Relaxed structures: Ta5Si3

One point defect at a time was put into Ta5Si3: Si vacancy (10-fold site); Ta vacancy (4-fold site). The perfect cell has 32 atoms. Its lattice was held, and the atoms relaxed.

A neutral Si vacancy (10-fold site) in Ta5Si3 (Fmmm), 32-atom cell, relaxed in r2SCAN (VASP):
{"group": "C222", "cell": {"a": 9.235, "b": 11.871, "c": 9.235}, "sites": [["Si", "2a", 0, 0, 0], ["Si", "2c", 0, 0.5, 0.5], ["Si", "2d", 0, 0, 0.5], ["Si", "4k", 0.25, 0.25, 0.1181], ["Si", "4k", 0.25, 0.25, 0.3765], ["Si", "8l", 0.1208, 0.2497, 0.7518], ["Ta", "4g", 0, 0.2443, 0], ["Ta", "4h", 0, 0.2517, 0.5], ["Ta", "8l", 0.0843, 0.1, 0.2501], ["Ta", "8l", 0.0844, 0.4012, 0.2472], ["Ta", "8l", 0.2468, 0.4019, 0.9145], ["Ta", "8l", 0.2499, 0.3993, 0.5832]]}

A neutral Ta vacancy (4-fold site) in Ta5Si3 (Fmmm), 32-atom cell, relaxed in r2SCAN (VASP):
{"group": "C2/m", "cell": {"a": 9.235, "b": 11.871, "c": 9.235, "beta": 90.0}, "sites": [["Si", "4g", 0, 0.2464, 0], ["Si", "4h", 0, 0.2469, 0.5], ["Si", "4i", 0.11, 0.5, 0.7682], ["Si", "4i", 0.1258, 0, 0.2498], ["Si", "4i", 0.2308, 0.5, 0.1111], ["Si", "4i", 0.2482, 0.5, 0.3756], ["Ta", "2a", 0, 0, 0], ["Ta", "2c", 0, 0, 0.5], ["Ta", "2d", 0, 0.5, 0.5], ["Ta", "8j", 0.0844, 0.346, 0.2533], ["Ta", "8j", 0.0852, 0.1463, 0.7514], ["Ta", "8j", 0.2479, 0.3515, 0.585], ["Ta", "8j", 0.2486, 0.1517, 0.085]]}

A neutral Ta vacancy (4-fold site) in Ta5Si3 (Fmmm), 32-atom cell, relaxed in PBEsol (Quantum ESPRESSO):
{"group": "C2/m", "cell": {"a": 9.195, "b": 11.817, "c": 9.195, "beta": 90.0}, "sites": [["Si", "4g", 0, 0.2469, 0], ["Si", "4h", 0, 0.2464, 0.5], ["Si", "4i", 0.1086, 0.5, 0.7694], ["Si", "4i", 0.1253, 0, 0.2498], ["Si", "4i", 0.2295, 0.5, 0.1097], ["Si", "4i", 0.2482, 0.5, 0.376], ["Ta", "2a", 0, 0, 0], ["Ta", "2c", 0, 0, 0.5], ["Ta", "2d", 0, 0.5, 0.5], ["Ta", "8j", 0.0851, 0.3454, 0.2535], ["Ta", "8j", 0.0857, 0.1465, 0.7518], ["Ta", "8j", 0.2474, 0.3514, 0.5854], ["Ta", "8j", 0.2484, 0.1524, 0.0858]]}
